Relaxed structures: Te2As2S

A second layer was laid on a sheet of Te2As2S, in different stackings. The atoms and the in-plane lattice relaxed, and the threefold axis kept the layers from sliding.

A sheet of Te2As2S, relaxed in HSE06+D3 (VASP):
5
Lattice="3.8671 0 0 -1.9336 3.349 0 0 0 19.5127" pbc="T T F"
Te 0 2.233 6.585
As 1.934 1.116 8.202
S 0 0 9.756
As 0 2.233 11.311
Te 1.934 1.116 12.928

A sheet of Te2As2S, relaxed in rVV10 (our DFT code):
5
Lattice="3.9718 0 0 -1.9859 3.4397 0 0 0 19.5127" pbc="T T F"
Te 0 2.293 6.482
As 1.986 1.147 8.139
S 0 0 9.756
As 0 2.293 11.374
Te 1.986 1.147 13.031

A sheet of Te2As2S, relaxed in r2SCAN+D3(BJ) (our DFT code):
5
Lattice="3.8913 0 0 -1.9457 3.37 0 0 0 19.5127" pbc="T T F"
Te 0 2.247 6.565
As 1.946 1.123 8.192
S 0 0 9.756
As 0 2.247 11.321
Te 1.946 1.123 12.947

A sheet of Te2As2S, two layers, parallel, Te over As, relaxed in HSE06+D3 (VASP):
10
Lattice="3.8654 0 0 -1.9327 3.3476 0 0 0 29.099" pbc="T T F"
Te 0 2.232 6.473
As 1.933 1.116 8.091
S 0 0 9.643
As 0 2.232 11.197
Te 1.933 1.116 12.815
Te 0 2.232 16.284
As 1.933 1.116 17.902
S 0 0 19.456
As 0 2.232 21.008
Te 1.933 1.116 22.626

A sheet of Te2As2S, two layers, parallel, Te over As, relaxed in rVV10 (our DFT code):
10
Lattice="3.9763 0 0 -1.9882 3.4436 0 0 0 29.099" pbc="T T F"
Te 0 2.296 6.349
As 1.988 1.148 8.004
S 0 0 9.62
As 0 2.296 11.234
Te 1.988 1.148 12.896
Te 0 2.296 16.203
As 1.988 1.148 17.865
S 0 0 19.479
As 0 2.296 21.095
Te 1.988 1.148 22.75

A sheet of Te2As2S, two layers, parallel, Te over As, relaxed in r2SCAN+D3(BJ) (our DFT code):
10
Lattice="3.8907 0 0 -1.9454 3.3695 0 0 0 29.099" pbc="T T F"
Te 0 2.246 6.468
As 1.945 1.123 8.095
S 0 0 9.658
As 0 2.246 11.22
Te 1.945 1.123 12.85
Te 0 2.246 16.249
As 1.945 1.123 17.879
S 0 0 19.441
As 0 2.246 21.004
Te 1.945 1.123 22.631

A sheet of Te2As2S, two layers, parallel, Te over S, relaxed in HSE06+D3 (VASP):
10
Lattice="3.8691 0 0 -1.9345 3.3507 0 0 0 29.099" pbc="T T F"
Te 0 2.234 6.542
As 1.935 1.117 8.157
S 0 0 9.707
As 0 2.234 11.256
Te 1.935 1.117 12.873
Te 0 0 16.226
As 0 2.234 17.843
S 1.935 1.117 19.392
As 0 0 20.942
Te 0 2.234 22.557

A sheet of Te2As2S, two layers, parallel, Te over S, relaxed in rVV10 (our DFT code):
10
Lattice="3.9834 0 0 -1.9917 3.4498 0 0 0 29.099" pbc="T T F"
Te 0 2.3 6.428
As 1.992 1.15 8.079
S 0 0 9.692
As 0 2.3 11.3
Te 1.992 1.15 12.96
Te 0 0 16.139
As 0 2.3 17.799
S 1.992 1.15 19.407
As 0 0 21.02
Te 0 2.3 22.671

A sheet of Te2As2S, two layers, parallel, Te over S, relaxed in r2SCAN+D3(BJ) (our DFT code):
10
Lattice="3.8944 0 0 -1.9472 3.3727 0 0 0 29.099" pbc="T T F"
Te 0 2.248 6.521
As 1.947 1.124 8.145
S 0 0 9.706
As 0 2.248 11.264
Te 1.947 1.124 12.892
Te 0 0 16.207
As 0 2.248 17.835
S 1.947 1.124 19.393
As 0 0 20.954
Te 0 2.248 22.578

A sheet of Te2As2S, two layers, parallel, Te over Te, relaxed in HSE06+D3 (VASP):
10
Lattice="3.8646 0 0 -1.9323 3.3469 0 0 0 29.799" pbc="T T F"
Te 0 2.231 6.527
As 1.932 1.116 8.144
S 0 0 9.698
As 0 2.231 11.25
Te 1.932 1.116 12.869
Te 1.932 1.116 16.93
As 0 0 18.549
S 0 2.231 20.101
As 1.932 1.116 21.655
Te 0 0 23.272

A sheet of Te2As2S, two layers, parallel, Te over Te, relaxed in rVV10 (our DFT code):
10
Lattice="3.9718 0 0 -1.9859 3.4396 0 0 0 29.799" pbc="T T F"
Te 0 2.293 6.418
As 1.986 1.147 8.075
S 0 0 9.691
As 0 2.293 11.306
Te 1.986 1.147 12.97
Te 1.986 1.147 16.829
As 0 0 18.493
S 0 2.293 20.108
As 1.986 1.147 21.724
Te 0 0 23.381

A sheet of Te2As2S, two layers, parallel, Te over Te, relaxed in r2SCAN+D3(BJ) (our DFT code):
10
Lattice="3.8884 0 0 -1.9442 3.3675 0 0 0 29.799" pbc="T T F"
Te 0 2.245 6.515
As 1.944 1.122 8.142
S 0 0 9.706
As 0 2.245 11.269
Te 1.944 1.122 12.9
Te 1.944 1.122 16.899
As 0 0 18.53
S 0 2.245 20.093
As 1.944 1.122 21.657
Te 0 0 23.284

A sheet of Te2As2S, two layers, turned 180°, Te over S, relaxed in HSE06+D3 (VASP):
10
Lattice="3.8666 0 0 -1.9333 3.3486 0 0 0 29.099" pbc="T T F"
Te 0 2.232 6.508
As 1.933 1.116 8.125
S 0 0 9.677
As 0 2.232 11.228
Te 1.933 1.116 12.845
Te 0 0 16.251
As 1.933 1.116 17.869
S 0 2.232 19.423
As 0 0 20.975
Te 1.933 1.116 22.593

A sheet of Te2As2S, two layers, turned 180°, Te over S, relaxed in rVV10 (our DFT code):
10
Lattice="3.9786 0 0 -1.9893 3.4456 0 0 0 29.099" pbc="T T F"
Te 0 2.297 6.386
As 1.989 1.149 8.039
S 0 0 9.654
As 0 2.297 11.266
Te 1.989 1.149 12.926
Te 0 0 16.169
As 1.989 1.149 17.831
S 0 2.297 19.446
As 0 0 21.061
Te 1.989 1.149 22.716

A sheet of Te2As2S, two layers, turned 180°, Te over S, relaxed in r2SCAN+D3(BJ) (our DFT code):
10
Lattice="3.892 0 0 -1.946 3.3706 0 0 0 29.099" pbc="T T F"
Te 0 2.247 6.497
As 1.946 1.124 8.122
S 0 0 9.684
As 0 2.247 11.244
Te 1.946 1.124 12.873
Te 0 0 16.223
As 1.946 1.124 17.852
S 0 2.247 19.416
As 0 0 20.978
Te 1.946 1.124 22.605
